Relaxed structures: BaPtAs2O8

In BaPtAs2O8, one As atom in 6 was replaced by Mo or Sb. All runs used one cell of 36 atoms, in which the atoms and the lattice relaxed.

BaPtAs2O8 (P-3), relaxed in r2SCAN (VASP):
{"group": "P-3", "cell": {"a": 4.952, "c": 7.946}, "sites": [["As", "2d", "1/3", "2/3", 0.285], ["Ba", "1a", 0, 0, 0], ["O", "2d", "1/3", "2/3", 0.0744], ["O", "6g", 0.0117, 0.3203, 0.3424], ["Pt", "1b", 0, 0, 0.5]]}

BaPtAs2O8 (P-3), relaxed in PBEsol (GPAW):
{"group": "P-3", "cell": {"a": 4.945, "c": 7.906}, "sites": [["As", "2d", "1/3", "2/3", 0.2856], ["Ba", "1a", 0, 0, 0], ["O", "2d", "1/3", "2/3", 0.072], ["O", "6g", 0.0062, 0.3156, 0.3426], ["Pt", "1b", 0, 0, 0.5]]}

Mo substituting for As in BaPtAs2O8 (P-3), 1 in 6, spin-polarized, relaxed in r2SCAN (VASP):
{"group": "R3", "cell": {"a": 8.701, "c": 23.591}, "sites": [["As", "3a", 0, 0, 0.2365], ["As", "3a", 0, 0, 0.5729], ["As", "9b", 0.001, 0.3363, 0.4271], ["Ba", "9b", 0.0012, 0.6525, 0.0023], ["Mo", "3a", 0, 0, 0.9092], ["O", "3a", 0, 0, 0.3077], ["O", "3a", 0, 0, 0.6439], ["O", "3a", 0, 0, 0.9829], ["O", "9b", 0.0001, 0.3267, 0.6893], ["O", "9b", 0.0906, 0.8719, 0.5536], ["O", "9b", 0.0942, 0.8646, 0.889], ["O", "9b", 0.105, 0.8854, 0.2167], ["O", "9b", 0.2059, 0.7776, 0.7784], ["O", "9b", 0.21, 0.7815, 0.1104], ["O", "9b", 0.2121, 0.7815, 0.4492], ["Pt", "9b", 0.0004, 0.6619, 0.8328]]}

Mo substituting for As in BaPtAs2O8 (P-3), 1 in 6, spin-polarized, relaxed in PBEsol (GPAW):
{"group": "R3", "cell": {"a": 8.685, "c": 23.469}, "sites": [["As", "3a", 0, 0, 0.2366], ["As", "3a", 0, 0, 0.5729], ["As", "9b", 0.0007, 0.3358, 0.4273], ["Ba", "9b", 0.0009, 0.6524, 0.0023], ["Mo", "3a", 0, 0, 0.909], ["O", "3a", 0, 0, 0.3088], ["O", "3a", 0, 0, 0.6449], ["O", "3a", 0, 0, 0.9827], ["O", "9b", 0.0002, 0.3279, 0.6884], ["O", "9b", 0.0932, 0.871, 0.5537], ["O", "9b", 0.0936, 0.865, 0.8884], ["O", "9b", 0.1057, 0.8825, 0.217], ["O", "9b", 0.2046, 0.7744, 0.7786], ["O", "9b", 0.2085, 0.7778, 0.1109], ["O", "9b", 0.2102, 0.7778, 0.4489], ["Pt", "9b", 0.0002, 0.6626, 0.8329]]}

Sb substituting for As in BaPtAs2O8 (P-3), 1 in 6, relaxed in r2SCAN (VASP):
{"group": "R3", "cell": {"a": 8.659, "c": 23.898}, "sites": [["As", "3a", 0, 0, 0.234], ["As", "3a", 0, 0, 0.5736], ["As", "9b", 0.0048, 0.3378, 0.429], ["Ba", "9b", 0.0032, 0.6699, 0.0012], ["O", "3a", 0, 0, 0.304], ["O", "3a", 0, 0, 0.6434], ["O", "3a", 0, 0, 0.9805], ["O", "9b", 0.0176, 0.339, 0.3591], ["O", "9b", 0.085, 0.5642, 0.5551], ["O", "9b", 0.0858, 0.8673, 0.5539], ["O", "9b", 0.1038, 0.2188, 0.2123], ["O", "9b", 0.2018, 0.7759, 0.7771], ["O", "9b", 0.2098, 0.7807, 0.1112], ["O", "9b", 0.2178, 0.4374, 0.4558], ["Pt", "9b", 0.0016, 0.6589, 0.8327], ["Sb", "3a", 0, 0, 0.9023]]}

Sb substituting for As in BaPtAs2O8 (P-3), 1 in 6, relaxed in PBEsol (GPAW):
{"group": "R3", "cell": {"a": 8.647, "c": 23.786}, "sites": [["As", "3a", 0, 0, 0.1007], ["As", "3a", 0, 0, 0.7589], ["As", "9b", 0.0001, 0.3283, 0.5704], ["Ba", "9b", 0.0068, 0.671, 0.9994], ["O", "3a", 0, 0, 0.0298], ["O", "3a", 0, 0, 0.3545], ["O", "3a", 0, 0, 0.6882], ["O", "9b", 0.0051, 0.3533, 0.3078], ["O", "9b", 0.0922, 0.5617, 0.8904], ["O", "9b", 0.0977, 0.5559, 0.5554], ["O", "9b", 0.1083, 0.5527, 0.2083], ["O", "9b", 0.1845, 0.7682, 0.1113], ["O", "9b", 0.1975, 0.7522, 0.4452], ["O", "9b", 0.2135, 0.4454, 0.7896], ["Pt", "9b", 0.0093, 0.6751, 0.8338], ["Sb", "3a", 0, 0, 0.433]]}
